Relaxed structures: YMn2Si2

In YMn2Si2, a fraction x of the Mn atoms was replaced by Ru. Every composition used one cell of 10 atoms with 4 of these sites, and the atoms and the lattice relaxed.

YMn2Si2 (started in Fmmm), spin-polarized, relaxed in HISS (doubtful):
{"group": "I4/mmm", "cell": {"a": 4.068, "c": 10.921}, "sites": [["Mn", "4d", 0, 0.5, 0.25], ["Si", "4e", 0, 0, 0.393], ["Y", "2a", 0, 0, 0]]}

Y2Mn3RuSi4 (C222), spin-polarized, relaxed in PBEsol (doubtful: it relaxed to a cell whose proportions differ from the given one's by over 8%):
{"group": "C222", "cell": {"a": 5.515, "b": 10.162, "c": 5.515}, "sites": [["Mn", "2a", 0, 0, 0], ["Mn", "2c", 0, 0.5, 0.5], ["Mn", "2d", 0, 0, 0.5], ["Ru", "2b", 0, 0.5, 0], ["Si", "8l", 0.2454, 0.1291, 0.2537], ["Y", "4k", 0.25, 0.25, 0.7503]]}

Y2Mn3RuSi4 (C222), spin-polarized, relaxed in r2SCAN+rVV10:
{"group": "C222", "cell": {"a": 5.526, "b": 10.469, "c": 5.521}, "sites": [["Mn", "2a", 0, 0, 0], ["Mn", "2c", 0, 0.5, 0.5], ["Mn", "2d", 0, 0, 0.5], ["Ru", "2b", 0, 0.5, 0], ["Si", "8l", 0.2495, 0.1339, 0.2494], ["Y", "4k", 0.25, 0.25, 0.7498]]}

Y2Mn3RuSi4 (C222), spin-polarized, relaxed in HISS (doubtful):
{"group": "C222", "cell": {"a": 5.693, "b": 10.71, "c": 5.683}, "sites": [["Mn", "2a", 0, 0, 0], ["Mn", "2c", 0, 0.5, 0.5], ["Mn", "2d", 0, 0, 0.5], ["Ru", "2b", 0, 0.5, 0], ["Si", "8l", 0.2405, 0.3594, 0.2381], ["Y", "4k", 0.25, 0.25, 0.7482]]}

YMnRuSi2 (I-4m2), spin-polarized, relaxed in r2SCAN:
{"group": "I-4m2", "cell": {"a": 3.978, "c": 10.298}, "sites": [["Mn", "2d", 0, 0.5, 0.75], ["Ru", "2c", 0, 0.5, 0.25], ["Si", "4e", 0, 0, 0.3806], ["Y", "2a", 0, 0, 0]]}

YMnRuSi2 (I-4m2), spin-polarized, relaxed in PBEsol (doubtful: it relaxed to a cell whose proportions differ from the given one's by over 8%):
{"group": "I-4m2", "cell": {"a": 3.95, "c": 10.136}, "sites": [["Mn", "2c", 0, 0.5, 0.25], ["Ru", "2d", 0, 0.5, 0.75], ["Si", "4e", 0, 0, 0.3793], ["Y", "2a", 0, 0, 0]]}

YMnRuSi2 (I-4m2), spin-polarized, relaxed in r2SCAN+rVV10:
{"group": "I-4m2", "cell": {"a": 3.968, "c": 10.276}, "sites": [["Mn", "2d", 0, 0.5, 0.75], ["Ru", "2c", 0, 0.5, 0.25], ["Si", "4e", 0, 0, 0.3808], ["Y", "2a", 0, 0, 0]]}

YMnRuSi2 (I-4m2), spin-polarized, relaxed in HSE06:
{"group": "I-4m2", "cell": {"a": 3.975, "c": 10.387}, "sites": [["Mn", "2d", 0, 0.5, 0.75], ["Ru", "2c", 0, 0.5, 0.25], ["Si", "4e", 0, 0, 0.3824], ["Y", "2a", 0, 0, 0]]}

YMnRuSi2 (I-4m2), spin-polarized, relaxed in HISS:
{"group": "I-4m2", "cell": {"a": 3.976, "c": 10.423}, "sites": [["Mn", "2d", 0, 0.5, 0.75], ["Ru", "2c", 0, 0.5, 0.25], ["Si", "4e", 0, 0, 0.3839], ["Y", "2a", 0, 0, 0]]}

Y2MnRu3Si4 (C222), spin-polarized, relaxed in PBEsol (doubtful: it relaxed to a cell whose proportions differ from the given one's by over 8%):
{"group": "C222", "cell": {"a": 5.75, "b": 9.709, "c": 5.749}, "sites": [["Mn", "2b", 0, 0.5, 0], ["Ru", "2a", 0, 0, 0], ["Ru", "2c", 0, 0.5, 0.5], ["Ru", "2d", 0, 0, 0.5], ["Si", "8l", 0.2499, 0.1224, 0.2512], ["Y", "4k", 0.25, 0.25, 0.7524]]}

Y2MnRu3Si4 (C222), spin-polarized, relaxed in r2SCAN+rVV10:
{"group": "C222", "cell": {"a": 5.763, "b": 9.859, "c": 5.761}, "sites": [["Mn", "2b", 0, 0.5, 0], ["Ru", "2a", 0, 0, 0], ["Ru", "2c", 0, 0.5, 0.5], ["Ru", "2d", 0, 0, 0.5], ["Si", "8l", 0.2455, 0.1242, 0.2565], ["Y", "4k", 0.25, 0.25, 0.7529]]}

Y2MnRu3Si4 (C222), spin-polarized, relaxed in HISS (doubtful):
{"group": "C222", "cell": {"a": 5.775, "b": 9.884, "c": 5.776}, "sites": [["Mn", "2b", 0, 0.5, 0], ["Ru", "2a", 0, 0, 0], ["Ru", "2c", 0, 0.5, 0.5], ["Ru", "2d", 0, 0, 0.5], ["Si", "8l", 0.2381, 0.1248, 0.2633], ["Y", "4k", 0.25, 0.25, 0.7472]]}

YRu2Si2 (Fmmm), relaxed in r2SCAN:
{"group": "Fmmm", "cell": {"a": 5.89, "b": 5.891, "c": 9.534}, "sites": [["Ru", "8f", 0.25, 0.25, 0.25], ["Si", "8i", 0, 0, 0.3671], ["Y", "4a", 0, 0, 0]]}

YRu2Si2 (Fmmm), relaxed in r2SCAN+rVV10:
{"group": "Fmmm", "cell": {"a": 5.876, "b": 5.877, "c": 9.507}, "sites": [["Ru", "8f", 0.25, 0.25, 0.25], ["Si", "8i", 0, 0, 0.3676], ["Y", "4a", 0, 0, 0]]}

YRu2Si2 (Fmmm), relaxed in HSE06:
{"group": "Fmmm", "cell": {"a": 5.886, "b": 5.887, "c": 9.457}, "sites": [["Ru", "8f", 0.25, 0.25, 0.25], ["Si", "8i", 0, 0, 0.3649], ["Y", "4a", 0, 0, 0]]}

YRu2Si2 (Fmmm), relaxed in HISS:
{"group": "Fmmm", "cell": {"a": 5.883, "b": 5.884, "c": 9.388}, "sites": [["Ru", "8f", 0.25, 0.25, 0.25], ["Si", "8i", 0, 0, 0.3635], ["Y", "4a", 0, 0, 0]]}
